Computed properties of Ga3Al2P4As (R3m)

The starting structure is that of GaP (F-43m), with 2/5 of the Ga replaced by Al and 1/5 of the P replaced by As in one ordered arrangement.

How was it computed?
Structure relaxed by PBE in a DFT program. Also run on that structure: the hybrid HSE06. Relaxed separately: the machine-learned potential SevenNet-l3i5.

Computing times, on virtual CPUs of a shared Intel Xeon (Granite Rapids) server
Method | k-points | One run
PBE | 7×7×7 | 2 min on 1 CPU
r2SCAN+D3(BJ)-ATM | 7×7×7 | 90 s on 1 CPU
HSE06 | 4×4×4 | 4.9 min on 2 CPUs
SevenNet-l3i5 | n/a | under 1 s on 1 CPU
One run is the wall time to compute the 10-atom cell from scratch, at fixed geometry with those k-points, plus any analysis of its bands, orbitals and charges, which differs between methods.

The formation energy's elemental references include orthorhombic P.

What does the calculation predict?
Property | PBE | HSE06 | SevenNet-l3i5
Band gap (eV) | 1.33 | 1.98 | n/a
Formation energy (eV/atom) | −0.487 | n/a | −0.492
Volume per atom (Å³) | 21.40 | n/a | 21.28
Bulk modulus (GPa) | 76 | n/a | 75
Harmonic-mean hole mass (m_e) | 0.23 | n/a | n/a

In PBE the gap is direct; the valence edge is mainly As p; the conduction edge is mainly Ga s and P s.

What is known of its stability?
At 0 K, PBE finds no imaginary vibration at the zone centre.

Where are the atoms?
The crystal is trigonal (R3m). Its primitive cell in fractional coordinates:
a, b, c = 3.926, 3.926, 16.188 Å; α, β, γ = 96.97°, 96.97°, 60°
Al 0.9993 0.9993 0.9979
Al 0.8017 0.8017 0.4051
P 0.9497 0.9497 0.8491
P 0.5504 0.5504 0.6513
P 0.151 0.151 0.453
P 0.3486 0.3486 0.0458
Ga 0.6 0.6 0.8
Ga 0.2008 0.2008 0.6025
Ga 0.3982 0.3982 0.1947
As 0.7502 0.7502 0.2506